Relaxed structures from a DFT study of interstitial As in Si3N4 (P63/m)

They can include metastable forms and reference structures, such as a clean host or a free molecule. Learned potentials proposed many of the starting structures, and made any amorphous part.

A periodic cell (AsN96Si72, charge +3), relaxed in r2SCAN:
169
Lattice="0 13.1731 0 11.4083 6.5866 0 -3.8028 6.5866 -11.6244" pbc="T T T"
N -2.435 8.55 -10.892
N 1.016 11 -10.907
N 3.804 10.974 -10.906
Si -2.215 11.655 -10.901
Si 5.388 11.65 -10.87
Si 2.422 12.014 -10.901
N -2.39 13.38 -10.907
N 5.223 13.376 -10.892
N 1.375 15.14 -10.907
Si -0.206 15.851 -10.901
Si 7.397 15.856 -10.869
N -2.786 17.594 -10.892
N 0.004 17.567 -10.906
N 4.825 17.573 -10.9
N 7.602 17.566 -10.906
Si 1.596 18.244 -10.892
Si -1.375 18.6 -10.87
Si 6.218 18.606 -10.892
N 1.398 19.967 -10.9
N 5.185 21.739 -10.9
Si 3.594 22.429 -10.892
N 0 8.782 -9.451
Si 0.208 10.498 -9.453
N -1.377 11.2 -9.455
N 2.397 12.966 -9.455
Si -2.42 14.331 -9.453
Si 2.214 14.69 -9.453
N -1.019 15.352 -9.455
N 3.804 15.368 -9.451
N 7.606 21.956 -9.451
N -1.41 6.383 -9.434
Si -1.589 8.107 -9.43
N 2.787 8.761 -9.445
N 6.234 11.203 -9.433
Si 5.183 14.329 -9.43
N 6.586 15.347 -9.433
Si 4.011 17.086 -9.443
N 2.429 17.792 -9.445
N 6.194 19.553 -9.445
Si 1.383 20.916 -9.443
Si 6.015 21.277 -9.443
Si 7.817 23.669 -9.43
Si -1.382 5.429 -7.984
N -2.425 8.559 -7.981
Si 3.595 9.261 -7.993
N 1.02 11 -8.003
N 3.802 10.978 -7.986
Si -2.212 11.652 -8.007
Si 5.393 11.656 -7.983
Si 2.423 12.017 -8.007
N -2.391 13.376 -8.003
N 5.21 13.38 -7.981
N 1.373 15.143 -8.003
Si -0.21 15.849 -8.007
Si 7.399 15.849 -7.983
N 0 17.563 -7.986
N 4.82 17.586 -7.992
N 7.607 17.565 -7.986
Si 1.591 18.242 -7.993
Si 6.223 18.603 -7.993
N 1.412 19.966 -7.992
N 5.178 21.727 -7.992
N 8.625 24.167 -7.982
Si 0.21 10.491 -6.566
Si 2.219 14.695 -6.567
Si 8.981 20.92 -6.567
N -1.412 6.379 -6.53
Si 1.388 7.74 -6.544
Si -1.587 8.104 -6.536
N 0.004 8.78 -6.53
N 2.781 8.773 -6.537
Si 7.813 10.496 -6.536
N -1.367 11.21 -6.545
N 6.231 11.206 -6.53
N 2.384 12.97 -6.545
Si 5.184 14.333 -6.536
N -1.015 15.338 -6.544
N 6.59 15.347 -6.529
N 3.803 15.373 -6.531
Si 4.012 17.091 -6.544
N 2.421 17.78 -6.537
N 6.208 19.552 -6.537
Si 6.01 21.275 -6.544
N 7.603 21.953 -6.53
N -0.007 4.381 -5.064
Si 1.591 5.061 -5.09
Si -1.389 5.428 -5.088
N 1.417 6.784 -5.088
N 5.167 8.554 -5.088
Si 3.588 9.265 -5.091
N 1.013 11 -5.092
N 3.798 10.989 -5.065
N 8.634 10.973 -5.077
Si 5.396 11.662 -5.088
Si 2.422 12.008 -5.122
N 5.187 13.382 -5.077
N 1.377 15.136 -5.092
N 8.997 15.164 -5.077
Si 7.402 15.843 -5.088
Si -0.199 15.853 -5.123
N 4.825 17.595 -5.088
N 7.618 17.563 -5.064
Si 9.188 18.246 -5.123
Si 6.23 18.607 -5.09
N 9.021 19.97 -5.092
Si 0.251 10.414 -3.667
Si 2.266 14.766 -3.668
Si 8.892 20.925 -3.669
N 2.415 4.587 -3.631
N 6.229 6.385 -3.631
Si 1.398 7.722 -3.64
Si 5.987 8.102 -3.64
N -0.001 8.749 -3.625
N 2.765 8.789 -3.631
N 7.576 8.8 -3.625
Si 7.807 10.522 -3.631
N 6.233 11.223 -3.632
N 2.291 12.986 -3.617
N 9.979 12.96 -3.632
Si 5.208 14.325 -3.631
Si 9.802 14.674 -3.631
N -0.979 15.245 -3.615
N 6.603 15.336 -3.632
N 3.833 15.384 -3.625
Si 4.022 17.109 -3.64
N 10.104 17.874 -3.616
As -0.012 13.176 -2.905
N 0.001 4.425 -2.188
N 4.805 4.424 -2.181
Si 1.607 5.086 -2.181
Si 6.2 5.435 -2.181
N 1.429 6.8 -2.18
N 5.175 8.537 -2.18
Si 3.601 9.24 -2.181
N 3.831 10.961 -2.187
N 8.644 10.971 -2.181
N 0.982 11.096 -2.196
Si 5.42 11.658 -2.172
Si 10.01 12.039 -2.172
N 5.181 13.376 -2.181
N 1.307 15.062 -2.196
N 8.994 15.174 -2.181
Si 7.386 15.823 -2.172
N 7.576 17.549 -2.188
N 9.126 19.947 -2.197
Si -0.247 2.76 -2.143
Si 2.513 12.009 -2.146
Si 9.143 18.162 -2.144
Si 4.007 3.917 -0.725
N 2.412 4.596 -0.735
N 6.223 6.378 -0.736
Si 1.389 7.745 -0.725
Si 8.988 7.753 -0.689
Si 6.013 8.098 -0.725
N 0.007 8.791 -0.747
N 2.774 8.786 -0.735
N 7.611 8.77 -0.748
N 10.397 8.76 -0.72
Si 0.202 10.493 -0.69
Si 7.82 10.495 -0.722
N 6.242 11.205 -0.724
N 2.387 12.963 -0.721
N 9.991 12.976 -0.725
Si 5.179 14.326 -0.722
Si 2.221 14.687 -0.69
Si 9.818 14.698 -0.722
N 6.584 15.338 -0.724
N 3.791 15.37 -0.748
N 10.033 17.796 -0.72

A periodic cell (AsN96Si72, charge -2, atomic moments summing to 0.6 μB), relaxed in r2SCAN:
169
Lattice="0 13.1731 0 11.4083 6.5866 0 -3.8028 6.5866 -11.6244" pbc="T T T"
N -2.417 8.578 -10.885
N 1.031 11.005 -10.878
N 3.808 10.989 -10.897
Si -2.202 11.673 -10.893
Si 5.397 11.673 -10.907
Si 2.422 12.03 -10.89
N -2.406 13.396 -10.891
N 5.2 13.391 -10.888
N 1.371 15.158 -10.899
Si -0.212 15.861 -10.905
Si 7.394 15.856 -10.91
N -2.787 17.605 -10.909
N -0.01 17.582 -10.902
N 4.821 17.606 -10.894
N 7.614 17.576 -10.887
Si 1.589 18.245 -10.897
Si -1.387 18.635 -10.916
Si 6.232 18.614 -10.9
N 1.421 19.968 -10.884
N 5.183 21.74 -10.897
Si 3.6 22.446 -10.898
N -1.409 6.398 -9.452
N 6.231 11.216 -9.453
Si 2.212 14.708 -9.45
N -1.021 15.365 -9.453
Si 7.817 23.692 -9.454
Si -1.591 8.124 -9.44
N 0.002 8.799 -9.427
N 2.787 8.776 -9.443
Si 0.213 10.515 -9.435
N -1.368 11.226 -9.434
N 2.394 12.983 -9.438
Si -2.422 14.346 -9.447
Si 5.189 14.342 -9.444
N 3.805 15.381 -9.448
N 6.593 15.359 -9.443
Si 4.016 17.097 -9.447
N 2.429 17.798 -9.444
N 6.201 19.569 -9.445
Si 1.382 20.93 -9.444
Si 6.018 21.293 -9.446
N 7.607 21.975 -9.449
Si -1.378 5.448 -8
N -2.427 8.578 -7.991
Si 3.595 9.277 -7.991
N 1.019 11.016 -7.98
N 3.8 10.995 -7.995
Si -2.208 11.673 -7.984
Si 5.394 11.666 -7.999
Si 2.419 12.042 -7.979
N -2.395 13.396 -7.999
N 5.216 13.387 -7.997
N 1.378 15.156 -8.004
Si -0.207 15.856 -8
Si 7.395 15.862 -7.992
N 0.002 17.577 -8.005
N 4.827 17.591 -7.998
N 7.609 17.58 -7.989
Si 1.595 18.257 -7.993
Si 6.223 18.616 -7.993
N 1.404 19.982 -7.993
N 5.179 21.745 -7.995
N 8.625 24.192 -8.005
N -1.415 6.406 -6.556
N 6.23 11.212 -6.553
N -1.028 15.366 -6.557
N 3.819 15.378 -6.566
N 2.45 17.831 -6.553
N 7.599 21.976 -6.557
Si 1.379 7.761 -6.538
Si -1.594 8.126 -6.539
N -0.001 8.804 -6.537
N 2.79 8.767 -6.544
Si 0.215 10.521 -6.523
Si 7.816 10.518 -6.549
N -1.377 11.213 -6.531
N 2.395 12.992 -6.526
Si 5.192 14.333 -6.541
Si 2.218 14.732 -6.535
N 6.593 15.351 -6.545
Si 4.018 17.094 -6.54
N 6.172 19.56 -6.544
Si 8.973 20.927 -6.536
Si 6.014 21.287 -6.537
N 0.009 4.465 -5.14
Si 1.609 5.098 -5.092
Si -1.389 5.465 -5.093
N 1.416 6.822 -5.091
N 5.188 8.554 -5.084
Si 3.605 9.254 -5.086
N 1.046 10.992 -5.077
N 3.825 10.962 -5.111
N 8.605 11.047 -5.107
Si 5.41 11.655 -5.085
Si 2.462 12.024 -5.075
N 5.233 13.378 -5.1
N 8.969 15.138 -5.088
N 1.418 15.315 -5.145
Si 7.378 15.838 -5.076
Si -0.213 15.928 -5.12
N 4.813 17.574 -5.085
N 7.577 17.553 -5.096
Si 9.163 18.235 -5.084
Si 6.204 18.605 -5.085
N 8.902 19.95 -5.126
N -1.173 2.5 -3.701
N 3.75 15.352 -3.652
N 2.443 4.674 -3.643
N 6.157 6.373 -3.636
Si 1.383 7.747 -3.625
Si 6.045 8.102 -3.633
N 0.003 8.793 -3.633
N 2.798 8.757 -3.632
N 7.632 8.762 -3.643
Si 0.2 10.522 -3.628
Si 7.848 10.471 -3.639
N 6.247 11.192 -3.638
N 2.662 12.953 -3.637
N 10 12.98 -3.631
Si 5.121 14.326 -3.635
Si 2.05 14.653 -3.607
Si 9.819 14.707 -3.631
N 6.561 15.335 -3.632
Si 3.986 17.055 -3.632
N 9.938 17.66 -3.633
Si 9.084 20.875 -3.63
As -0.035 13.48 -3.225
Si -0.172 2.573 -2.195
N -0.006 4.375 -2.159
Si 1.583 5.03 -2.173
Si 6.211 5.434 -2.178
N 1.401 6.786 -2.179
N 5.186 8.554 -2.186
Si 3.604 9.259 -2.18
N 1.079 10.936 -2.176
N 3.827 10.966 -2.157
N 8.603 11.032 -2.174
Si 5.413 11.657 -2.186
Si 2.46 12.028 -2.188
Si 10.041 12.003 -2.183
N 5.235 13.382 -2.168
N 8.972 15.133 -2.177
Si 7.383 15.834 -2.188
N 7.574 17.545 -2.168
N 4.815 17.573 -2.182
Si 9.155 18.248 -2.178
N 8.754 6.775 -2.131
N 1.584 15.496 -2.087
Si 4.025 3.93 -0.717
N 2.466 4.681 -0.7
N 6.152 6.383 -0.714
Si 1.379 7.74 -0.735
Si 8.951 7.751 -0.726
Si 6.008 8.112 -0.729
N -0.002 8.788 -0.724
N 2.79 8.755 -0.727
N 7.586 8.809 -0.702
N 10.354 8.782 -0.708
Si 0.212 10.505 -0.739
Si 7.816 10.518 -0.726
N 6.231 11.218 -0.719
N 2.403 13.006 -0.741
N 10.004 12.971 -0.727
Si 5.211 14.327 -0.718
Si 9.815 14.691 -0.73
Si 2.261 14.761 -0.717
N 6.611 15.339 -0.718
N 3.863 15.385 -0.666
N 10.031 17.801 -0.737

A periodic cell (AsN96Si72, atomic moments summing to 0.6 μB), relaxed in r2SCAN:
169
Lattice="0 13.1731 0 11.4083 6.5866 0 -3.8028 6.5866 -11.6244" pbc="T T T"
N -2.43 8.549 -10.895
N 1.021 10.997 -10.895
N 3.805 10.974 -10.904
Si -2.204 11.652 -10.895
Si 5.395 11.655 -10.899
Si 2.423 12.017 -10.898
N -2.38 13.376 -10.891
N 5.214 13.38 -10.897
N 1.363 15.126 -10.89
Si -0.218 15.838 -10.894
Si 7.398 15.842 -10.893
N -2.796 17.587 -10.896
N -0.028 17.557 -10.878
N 4.822 17.598 -10.897
N 7.614 17.554 -10.892
Si 1.564 18.21 -10.892
Si -1.397 18.603 -10.893
Si 6.247 18.605 -10.901
N 1.412 19.947 -10.909
N 5.174 21.717 -10.909
Si 3.589 22.43 -10.91
N 2.785 8.753 -9.457
Si 1.385 20.902 -9.454
Si 6.011 21.271 -9.451
N -1.415 6.379 -9.441
Si -1.591 8.102 -9.442
N 0.003 8.774 -9.449
Si 0.213 10.492 -9.445
N -1.373 11.196 -9.442
N 6.226 11.198 -9.447
N 2.399 12.963 -9.443
Si -2.422 14.323 -9.442
Si 5.181 14.329 -9.444
Si 2.207 14.687 -9.444
N -1.024 15.346 -9.438
N 6.586 15.346 -9.442
N 3.799 15.371 -9.449
Si 4.01 17.089 -9.442
N 2.421 17.783 -9.443
N 6.201 19.548 -9.447
N 7.602 21.949 -9.446
Si 7.809 23.666 -9.447
Si -1.384 5.427 -7.992
N -2.429 8.553 -7.99
Si 3.59 9.255 -8.001
N 1.017 10.991 -7.991
N 3.8 10.972 -7.999
Si -2.212 11.651 -7.992
Si 5.388 11.651 -7.998
Si 2.419 12.012 -7.994
N -2.396 13.376 -7.987
N 5.211 13.377 -7.993
N 1.373 15.14 -7.99
Si -0.211 15.845 -7.99
Si 7.395 15.843 -7.989
N -0.003 17.561 -7.987
N 4.821 17.583 -7.993
N 7.605 17.559 -7.992
Si 1.59 18.235 -7.99
Si 6.226 18.6 -7.994
N 1.409 19.959 -7.998
N 5.175 21.722 -8.001
N 8.619 24.171 -7.995
N 2.78 8.758 -6.551
N -1.408 6.376 -6.54
Si 1.381 7.736 -6.546
Si -1.595 8.099 -6.538
N -0.004 8.775 -6.54
Si 0.205 10.492 -6.541
Si 7.81 10.505 -6.544
N -1.377 11.2 -6.54
N 6.221 11.198 -6.546
N 2.389 12.964 -6.543
Si 5.188 14.318 -6.535
Si 2.212 14.688 -6.54
N -1.021 15.348 -6.537
N 6.588 15.343 -6.535
N 3.806 15.361 -6.538
Si 4.016 17.08 -6.539
N 2.43 17.781 -6.542
N 6.203 19.552 -6.545
Si 8.983 20.916 -6.538
Si 6.009 21.275 -6.545
N 7.602 21.959 -6.536
N 0.008 4.383 -5.089
Si 1.599 5.066 -5.09
Si -1.362 5.433 -5.086
N 1.421 6.789 -5.095
N 5.168 8.543 -5.098
Si 3.586 9.253 -5.094
N 1.008 10.999 -5.091
N 3.778 10.971 -5.106
N 8.618 11.02 -5.086
Si 5.369 11.629 -5.096
Si 2.407 12.015 -5.092
N 5.221 13.364 -5.079
N 1.373 15.136 -5.088
N 8.974 15.13 -5.08
Si -0.207 15.845 -5.088
Si 7.391 15.847 -5.082
N 4.824 17.585 -5.091
N 7.608 17.564 -5.087
Si 9.198 18.242 -5.088
Si 6.226 18.606 -5.09
N 9.017 19.967 -5.085
Si 7.786 10.494 -3.667
N 6.141 11.054 -3.66
N -1.02 2.184 -3.631
N 2.438 4.617 -3.638
N 6.196 6.387 -3.641
Si 1.384 7.735 -3.64
Si 6.006 8.113 -3.638
N 0.012 8.79 -3.638
N 2.783 8.754 -3.64
N 7.611 8.781 -3.63
Si 0.21 10.506 -3.634
N 2.383 12.963 -3.64
N 10.129 12.978 -3.641
Si 5.17 14.328 -3.636
Si 2.212 14.685 -3.638
Si 9.834 14.705 -3.636
N 3.797 15.372 -3.643
N 6.556 15.395 -3.623
Si 4.021 17.085 -3.637
N 10.035 17.799 -3.637
Si 8.992 20.915 -3.633
Si -0.194 2.652 -2.179
N 0.036 4.362 -2.182
Si 1.62 5.067 -2.181
Si 6.214 5.454 -2.181
N 1.421 6.788 -2.183
N 5.166 8.535 -2.183
Si 3.585 9.249 -2.182
N 1.008 11.008 -2.182
N 3.777 10.964 -2.183
N 8.612 11.041 -2.175
Si 5.375 11.616 -2.183
Si 2.416 12.018 -2.181
Si 10.133 12.036 -2.183
N 5.077 13.371 -2.179
N 1.381 15.123 -2.18
N 9.024 15.243 -2.181
Si 7.39 15.908 -2.187
N 4.821 17.592 -2.181
N 7.606 17.603 -2.182
Si 9.207 18.25 -2.181
N 9.03 19.973 -2.18
As 7.635 12.956 -2.093
Si 4.019 3.914 -0.725
N 2.437 4.618 -0.723
N 6.195 6.387 -0.722
Si 1.383 7.735 -0.724
Si 8.992 7.741 -0.726
Si 6.006 8.114 -0.725
N 0.014 8.792 -0.725
N 2.784 8.754 -0.725
N 7.612 8.778 -0.73
N 10.39 8.768 -0.727
Si 0.21 10.506 -0.729
Si 7.785 10.492 -0.689
N 6.126 11.029 -0.703
N 2.382 12.962 -0.722
N 10.152 12.977 -0.723
Si 5.164 14.327 -0.725
Si 2.21 14.684 -0.722
Si 9.837 14.704 -0.727
N 3.794 15.374 -0.717
N 6.558 15.389 -0.749
N 10.035 17.8 -0.726

A periodic cell (AsN96Si72, charge +2, atomic moments summing to 0.6 μB), relaxed in r2SCAN:
169
Lattice="0 13.1731 0 11.4083 6.5866 0 -3.8028 6.5866 -11.6244" pbc="T T T"
N -2.434 8.55 -10.9
N 1.017 10.999 -10.903
N 3.804 10.975 -10.903
Si -2.214 11.655 -10.898
Si 5.392 11.651 -10.88
Si 2.422 12.014 -10.898
N -2.391 13.38 -10.902
N 5.222 13.377 -10.9
N 1.375 15.141 -10.902
Si -0.207 15.85 -10.897
Si 7.395 15.852 -10.88
N -2.787 17.593 -10.9
N 0.002 17.566 -10.902
N 4.824 17.577 -10.899
N 7.603 17.565 -10.903
Si 1.595 18.243 -10.893
Si -1.378 18.603 -10.881
Si 6.22 18.606 -10.893
N 1.402 19.966 -10.898
N 5.182 21.736 -10.898
Si 3.594 22.43 -10.893
N -1.412 6.383 -9.438
Si -1.591 8.107 -9.438
N -0.001 8.782 -9.45
N 2.785 8.762 -9.444
Si 0.208 10.498 -9.449
N -1.377 11.202 -9.449
N 6.234 11.204 -9.438
N 2.395 12.966 -9.449
Si -2.42 14.33 -9.449
Si 5.183 14.328 -9.438
Si 2.213 14.691 -9.449
N 6.587 15.346 -9.438
N -1.018 15.351 -9.449
N 3.804 15.368 -9.45
Si 4.012 17.085 -9.444
N 2.428 17.79 -9.444
N 6.195 19.553 -9.444
Si 1.382 20.916 -9.444
Si 6.014 21.278 -9.444
N 7.606 21.956 -9.45
Si 7.817 23.671 -9.439
Si -1.382 5.429 -7.988
N -2.426 8.558 -7.987
Si 3.594 9.261 -7.992
N 1.019 11 -7.998
N 3.802 10.979 -7.986
Si -2.211 11.653 -7.998
Si 5.393 11.655 -7.987
Si 2.422 12.018 -7.998
N -2.391 13.377 -7.998
N 5.21 13.38 -7.987
N 1.372 15.142 -7.998
Si -0.211 15.848 -7.998
Si 7.398 15.848 -7.987
N 0 17.563 -7.986
N 4.821 17.584 -7.993
N 7.607 17.565 -7.986
Si 1.591 18.241 -7.993
Si 6.224 18.603 -7.993
N 1.41 19.966 -7.992
N 5.178 21.729 -7.992
N 8.624 24.168 -7.987
Si 0.211 10.494 -6.556
Si 2.214 14.695 -6.556
Si 8.983 20.916 -6.556
N -1.411 6.38 -6.534
Si 1.386 7.74 -6.543
Si -1.588 8.105 -6.539
N 0.003 8.781 -6.534
N 2.781 8.769 -6.538
Si 7.813 10.496 -6.539
N -1.368 11.21 -6.537
N 6.231 11.205 -6.534
N 2.384 12.969 -6.537
Si 5.184 14.332 -6.539
N -1.015 15.34 -6.536
N 6.589 15.348 -6.534
N 3.802 15.371 -6.534
Si 4.012 17.089 -6.543
N 2.424 17.783 -6.538
N 6.204 19.553 -6.538
Si 6.011 21.276 -6.543
N 7.604 21.953 -6.534
N -0.005 4.385 -5.07
Si 1.592 5.062 -5.09
Si -1.387 5.428 -5.089
N 1.417 6.785 -5.089
N 5.168 8.554 -5.089
Si 3.588 9.263 -5.09
N 1.018 10.991 -5.086
N 3.8 10.984 -5.07
N 8.63 10.981 -5.082
Si 5.395 11.66 -5.089
Si 2.423 12.011 -5.103
N 5.196 13.381 -5.082
N 1.38 15.146 -5.086
N 8.991 15.157 -5.082
Si 7.401 15.844 -5.089
Si -0.205 15.853 -5.103
N 4.824 17.594 -5.089
N 7.613 17.563 -5.07
Si 9.19 18.242 -5.104
Si 6.228 18.607 -5.09
N 9.01 19.969 -5.086
Si 0.24 10.418 -3.66
Si 2.267 14.758 -3.66
Si 8.902 20.93 -3.66
N 2.421 4.6 -3.632
N 6.213 6.383 -3.632
Si 1.397 7.722 -3.638
Si 5.989 8.102 -3.638
N -0.002 8.744 -3.631
N 2.773 8.776 -3.631
N 7.573 8.803 -3.631
Si 7.808 10.52 -3.633
N 6.234 11.222 -3.634
N 2.358 12.985 -3.608
N 9.98 12.96 -3.634
Si 5.207 14.324 -3.633
Si 9.802 14.675 -3.633
N -1.015 15.308 -3.607
N 6.603 15.336 -3.634
N 3.837 15.386 -3.631
Si 4.022 17.108 -3.639
N 10.066 17.812 -3.608
As -0.002 13.174 -2.911
Si -0.238 2.754 -2.151
N 0.002 4.429 -2.181
N 4.806 4.423 -2.178
Si 1.606 5.084 -2.179
Si 6.202 5.435 -2.179
N 1.428 6.799 -2.178
N 5.175 8.538 -2.178
Si 3.6 9.241 -2.179
N 1.016 11.036 -2.204
N 3.834 10.958 -2.181
N 8.635 10.983 -2.181
Si 5.419 11.658 -2.174
Si 2.504 12.003 -2.152
Si 10.011 12.037 -2.174
N 5.196 13.377 -2.18
N 1.343 15.122 -2.204
N 8.987 15.159 -2.18
Si 7.386 15.824 -2.173
N 7.572 17.547 -2.181
Si 9.143 18.175 -2.151
N 9.051 19.948 -2.204
Si 4.008 3.915 -0.724
N 2.417 4.603 -0.73
N 6.213 6.378 -0.73
Si 1.387 7.744 -0.723
Si 8.986 7.749 -0.708
Si 6.013 8.1 -0.723
N 0.005 8.788 -0.742
N 2.778 8.778 -0.73
N 7.608 8.775 -0.743
N 10.39 8.768 -0.725
Si 0.205 10.494 -0.709
Si 7.82 10.496 -0.723
N 6.24 11.205 -0.723
N 2.398 12.964 -0.726
N 9.992 12.974 -0.723
Si 5.181 14.326 -0.722
Si 2.218 14.691 -0.709
Si 9.816 14.697 -0.722
N 6.585 15.339 -0.723
N 3.796 15.369 -0.742
N 10.029 17.787 -0.726

A periodic cell (AsN48Si36, charge -3), relaxed in r2SCAN:
85
Lattice="3.8028 -6.5866 5.8122 -7.6055 0 5.8122 -3.8028 -6.5866 -5.8122" pbc="T T T"
N -2.787 -8.716 -2.187
N -6.108 -6.398 -2.189
N -2.44 -4.683 -2.189
N -0.968 -10.979 -0.714
Si -3.539 -9.24 -0.719
N -5.133 -8.559 -0.736
N -8.977 -6.841 -0.713
N -1.402 -6.791 -0.734
Si -6.185 -5.484 -0.721
Si -1.609 -5.07 -0.72
N -4.798 -4.444 -0.736
N -1.388 -1.977 -0.714
Si -0.136 -10.448 0.723
N -7.587 -8.899 0.727
N -2.713 -8.745 0.73
N 0.121 -8.748 0.729
Si -6.016 -8.211 0.728
Si -8.933 -7.827 0.724
Si -1.259 -7.731 0.729
N -6.17 -6.446 0.729
N -2.449 -4.601 0.729
Si -4.054 -3.852 0.727
N -3.867 -2.147 0.726
Si -2.265 -1.521 0.723
Si -2.365 -12.02 2.174
Si -5.311 -11.635 2.186
N -3.716 -10.953 2.213
N -0.975 -10.982 2.162
Si -3.529 -9.237 2.188
N -5.124 -8.55 2.188
N -8.976 -6.835 2.163
N -1.415 -6.788 2.187
Si -6.186 -5.495 2.188
Si 1.352 -5.407 2.188
Si -9.179 -5.112 2.175
Si -1.618 -5.063 2.189
N -7.58 -4.475 2.213
N -4.793 -4.457 2.186
N -0.038 -4.368 2.215
Si -7.373 -2.753 2.188
Si 0.211 -2.665 2.176
N -1.383 -1.981 2.161
N -6.233 -11.245 3.613
Si -7.81 -10.49 3.623
Si -0.193 -10.516 3.627
N -7.587 -8.78 3.631
N 0.016 -8.806 3.63
Si -5.982 -8.156 3.647
Si 1.609 -8.145 3.623
Si -8.963 -7.744 3.628
Si -1.328 -7.728 3.646
N 1.474 -6.401 3.614
Si -4.024 -3.91 3.646
N -6.574 -2.15 3.614
N -3.763 -2.208 3.63
Si -2.177 -1.535 3.626
Si -5.133 -1.16 3.624
N -2.735 -8.759 3.66
N -6.17 -6.421 3.659
N -2.427 -4.613 3.661
N -5.216 -8.794 5.034
N -1.159 -6.745 5.033
N -4.961 -4.253 5.032
Si -5.385 -11.699 5.075
N -3.781 -11.065 5.054
Si -3.566 -9.342 5.082
Si -6.258 -5.411 5.082
Si 1.444 -5.44 5.075
Si -1.507 -5.041 5.083
N -7.644 -4.363 5.054
N 0.093 -4.368 5.056
Si -7.39 -2.658 5.076
N -6.212 -11.271 6.535
N -2.657 -9.082 6.544
Si -5.753 -7.98 6.538
Si -1.593 -7.617 6.537
As -3.774 -6.601 6.475
N 1.484 -6.371 6.534
N -6.493 -6.327 6.545
N -2.187 -4.382 6.543
Si -3.988 -4.194 6.536
N -6.606 -2.156 6.536
N -5.21 -8.768 8.049
N -1.185 -6.754 8.048
N -4.94 -4.272 8.048
